Relaxed structures: Ta3Ti2C5

One point defect at a time was put into Ta3Ti2C5: C vacancy (next to 3 Ta and 3 Ti); Ta-on-Ti antisite; Ta vacancy (site 2 of 2). The perfect cell has 40 atoms. Its lattice was held, and the atoms relaxed.

A neutral C vacancy (next to 3 Ta and 3 Ti) in Ta3Ti2C5 (R-3m), 40-atom cell, relaxed in r2SCAN:
{"group": "R3m", "cell": {"a": 6.246, "c": 38.179}, "sites": [["C", "3a", 0, 0, 0.2997], ["C", "3a", 0, 0, 0.4992], ["C", "3a", 0, 0, 0.7013], ["C", "3a", 0, 0, 0.8984], ["C", "9b", 0.0003, 0.5002, 0.7008], ["C", "9b", 0.0007, 0.5004, 0.1015], ["C", "9b", 0.1669, 0.3338, 0.2319], ["C", "9b", 0.167, 0.334, 0.6327], ["C", "9b", 0.168, 0.3361, 0.8328], ["Ta", "3a", 0, 0, 0.4026], ["Ta", "3a", 0, 0, 0.5987], ["Ta", "3a", 0, 0, 0.9998], ["Ta", "9b", 0.0002, 0.5001, 0.5978], ["Ta", "9b", 0.0008, 0.5004, 0.0007], ["Ta", "9b", 0.0091, 0.5045, 0.4002], ["Ti", "3a", 0, 0, 0.1975], ["Ti", "3a", 0, 0, 0.8011], ["Ti", "9b", 0.1681, 0.3362, 0.5326], ["Ti", "9b", 0.1734, 0.3467, 0.1357]]}

A neutral C vacancy (next to 3 Ta and 3 Ti) in Ta3Ti2C5 (R-3m), 40-atom cell, relaxed in PBEsol:
{"group": "R3m", "cell": {"a": 6.21, "c": 37.925}, "sites": [["C", "3a", 0, 0, 0.2996], ["C", "3a", 0, 0, 0.4993], ["C", "3a", 0, 0, 0.7014], ["C", "3a", 0, 0, 0.8981], ["C", "9b", 0.0004, 0.5002, 0.7009], ["C", "9b", 0.0006, 0.5003, 0.1019], ["C", "9b", 0.1669, 0.3338, 0.2316], ["C", "9b", 0.167, 0.3339, 0.6326], ["C", "9b", 0.1679, 0.3358, 0.8328], ["Ta", "3a", 0, 0, 0.4026], ["Ta", "3a", 0, 0, 0.5985], ["Ta", "3a", 0, 0, 0], ["Ta", "9b", 0.0004, 0.5002, 0.5977], ["Ta", "9b", 0.0006, 0.5003, 0.0007], ["Ta", "9b", 0.0087, 0.5043, 0.4004], ["Ti", "3a", 0, 0, 0.1976], ["Ti", "3a", 0, 0, 0.8011], ["Ti", "9b", 0.168, 0.336, 0.5325], ["Ti", "9b", 0.1732, 0.3464, 0.1358]]}

A neutral Ta-on-Ti antisite in Ta3Ti2C5 (R-3m), 40-atom cell, relaxed in r2SCAN:
{"group": "R3m", "cell": {"a": 6.246, "c": 38.179}, "sites": [["C", "3a", 0, 0, 0.1012], ["C", "3a", 0, 0, 0.2993], ["C", "3a", 0, 0, 0.5001], ["C", "3a", 0, 0, 0.7006], ["C", "3a", 0, 0, 0.8987], ["C", "9b", 0, 0.5, 0.2993], ["C", "9b", 0, 0.5, 0.7005], ["C", "9b", 0.0018, 0.5009, 0.1012], ["C", "9b", 0.1668, 0.3336, 0.2321], ["C", "9b", 0.1673, 0.3347, 0.8335], ["Ta", "3a", 0, 0, 0.4015], ["Ta", "3a", 0, 0, 0.5988], ["Ta", "3a", 0, 0, 0.8014], ["Ta", "3a", 0, 0, 0.9998], ["Ta", "9b", 0.0003, 0.5001, 0.0001], ["Ta", "9b", 0.1668, 0.3335, 0.9318], ["Ta", "9b", 0.1674, 0.3348, 0.7342], ["Ti", "3a", 0, 0, 0.1987], ["Ti", "9b", 0.0017, 0.5009, 0.1993], ["Ti", "9b", 0.1669, 0.3338, 0.1347]]}

A neutral Ta-on-Ti antisite in Ta3Ti2C5 (R-3m), 40-atom cell, relaxed in PBEsol:
{"group": "R3m", "cell": {"a": 6.21, "c": 37.925}, "sites": [["C", "3a", 0, 0, 0.1016], ["C", "3a", 0, 0, 0.2992], ["C", "3a", 0, 0, 0.5001], ["C", "3a", 0, 0, 0.7006], ["C", "3a", 0, 0, 0.8984], ["C", "9b", 0, 0.5, 0.2992], ["C", "9b", 0.0001, 0.5, 0.7006], ["C", "9b", 0.0023, 0.5012, 0.1015], ["C", "9b", 0.1668, 0.3336, 0.2317], ["C", "9b", 0.1677, 0.3354, 0.8336], ["Ta", "3a", 0, 0, 0.4015], ["Ta", "3a", 0, 0, 0.5986], ["Ta", "3a", 0, 0, 0.8015], ["Ta", "3a", 0, 0, 0.9998], ["Ta", "9b", 0.0002, 0.5001, 0], ["Ta", "9b", 0.1667, 0.3335, 0.9317], ["Ta", "9b", 0.1673, 0.3347, 0.7344], ["Ti", "3a", 0, 0, 0.1988], ["Ti", "9b", 0.0016, 0.5008, 0.1992], ["Ti", "9b", 0.1668, 0.3337, 0.1347]]}

A neutral Ta vacancy (site 2 of 2) in Ta3Ti2C5 (R-3m), 40-atom cell, relaxed in r2SCAN:
{"group": "R-3m", "cell": {"a": 6.246, "c": 38.179}, "sites": [["C", "3a", 0, 0, 0], ["C", "6c", 0, 0, 0.2003], ["C", "6c", 0, 0, 0.3991], ["C", "9e", 0, 0.5, 0], ["C", "18h", 0.0013, 0.5007, 0.3988], ["C", "18h", 0.0071, 0.5036, 0.7988], ["Ta", "6c", 0, 0, 0.0962], ["Ta", "9d", 0, 0.5, 0.5], ["Ta", "18h", 0.0053, 0.5026, 0.1001], ["Ti", "6c", 0, 0, 0.3007], ["Ti", "18h", 0.002, 0.501, 0.3014]]}

A neutral Ta vacancy (site 2 of 2) in Ta3Ti2C5 (R-3m), 40-atom cell, relaxed in PBEsol:
{"group": "R-3m", "cell": {"a": 6.21, "c": 37.925}, "sites": [["C", "3a", 0, 0, 0], ["C", "6c", 0, 0, 0.2004], ["C", "6c", 0, 0, 0.3987], ["C", "9e", 0, 0.5, 0], ["C", "18h", 0.0012, 0.5006, 0.3985], ["C", "18h", 0.0055, 0.5027, 0.7989], ["Ta", "6c", 0, 0, 0.0963], ["Ta", "9d", 0, 0.5, 0.5], ["Ta", "18h", 0.0044, 0.5022, 0.0998], ["Ti", "6c", 0, 0, 0.3009], ["Ti", "18h", 0.0018, 0.5009, 0.3014]]}
